Relaxed structures: CdSe

The crystal structure of CdSe was changed from P3221 to rocksalt or Cmcm. The composition was held, and the atoms and the lattice relaxed within each structure's symmetry.

CdSe (P3221), relaxed in PBE (GPAW):
{"group": "P3_221", "cell": {"a": 4.277, "c": 9.915}, "sites": [["Cd", "3b", 0, 0.5358, "5/6"], ["Se", "3a", 0, 0.5157, "1/3"]]}

CdSe (Fm-3m), relaxed in PBE (GPAW):
{"group": "Fm-3m", "cell": {"a": 5.728}, "sites": [["Cd", "4a", 0, 0, 0], ["Se", "4b", 0, 0, 0.5]]}

CdSe (P63/mmc), unstable to distortion according to a learned potential, relaxed in PBE (GPAW):
{"group": "P6_3/mmc", "cell": {"a": 4.631, "c": 6.073}, "sites": [["Cd", "2d", "1/3", "2/3", 0.75], ["Se", "2c", "1/3", "2/3", 0.25]]}
